Relaxed structures: RhNiCuAl2

In RhNiCuAl2 at 3 GPa, every Al atom was replaced by In or Pt. Each began in the structure of RhNiCuAl2, and the atoms and the lattice relaxed at 3 GPa within its symmetry.

RhNiCuAl2 (P3m1), at 3 GPa, relaxed in PBEsol (VASP):
{"group": "P3m1", "cell": {"a": 3.954, "c": 5.002}, "sites": [["Al", "1a", 0, 0, 0.1424], ["Al", "1c", "2/3", "1/3", 0.5852], ["Cu", "1b", "1/3", "2/3", 0.8506], ["Ni", "1c", "2/3", "1/3", 0.0683], ["Rh", "1b", "1/3", "2/3", 0.3535]]}

RhNiCuAl2 (P3m1), at 3 GPa, relaxed in BEEF-vdW (VASP):
{"group": "P3m1", "cell": {"a": 4.01, "c": 5.093}, "sites": [["Al", "1a", 0, 0, 0.1515], ["Al", "1c", "2/3", "1/3", 0.5806], ["Cu", "1b", "1/3", "2/3", 0.8502], ["Ni", "1c", "2/3", "1/3", 0.063], ["Rh", "1b", "1/3", "2/3", 0.3546]]}

RhNiCuIn2 (P3m1), at 3 GPa, relaxed in PBEsol (VASP):
{"group": "P3m1", "cell": {"a": 4.236, "c": 5.153}, "sites": [["Cu", "1b", "1/3", "2/3", 0.8514], ["In", "1a", 0, 0, 0.1311], ["In", "1c", "2/3", "1/3", 0.5901], ["Ni", "1c", "2/3", "1/3", 0.0795], ["Rh", "1b", "1/3", "2/3", 0.3479]]}

RhNiCuIn2 (P3m1), at 3 GPa, relaxed in BEEF-vdW (VASP):
{"group": "P3m1", "cell": {"a": 4.331, "c": 5.268}, "sites": [["Cu", "1b", "1/3", "2/3", 0.852], ["In", "1a", 0, 0, 0.1352], ["In", "1c", "2/3", "1/3", 0.5878], ["Ni", "1c", "2/3", "1/3", 0.0766], ["Rh", "1b", "1/3", "2/3", 0.3484]]}

RhNiCuPt2 (P3m1), at 3 GPa, spin-polarized, relaxed in PBEsol (VASP):
{"group": "P3m1", "cell": {"a": 4.035, "c": 4.98}, "sites": [["Cu", "1b", "1/3", "2/3", 0.8413], ["Ni", "1c", "2/3", "1/3", 0.1526], ["Pt", "1a", 0, 0, 0.0189], ["Pt", "1c", "2/3", "1/3", 0.6397], ["Rh", "1b", "1/3", "2/3", 0.3475]]}

RhNiCuPt2 (P3m1), at 3 GPa, spin-polarized, relaxed in BEEF-vdW (VASP) (doubtful):
{"group": "P3m1", "cell": {"a": 4.121, "c": 5.114}, "sites": [["Cu", "1b", "1/3", "2/3", 0.8409], ["Ni", "1c", "2/3", "1/3", 0.1536], ["Pt", "1a", 0, 0, 0.0179], ["Pt", "1c", "2/3", "1/3", 0.6407], ["Rh", "1b", "1/3", "2/3", 0.3469]]}
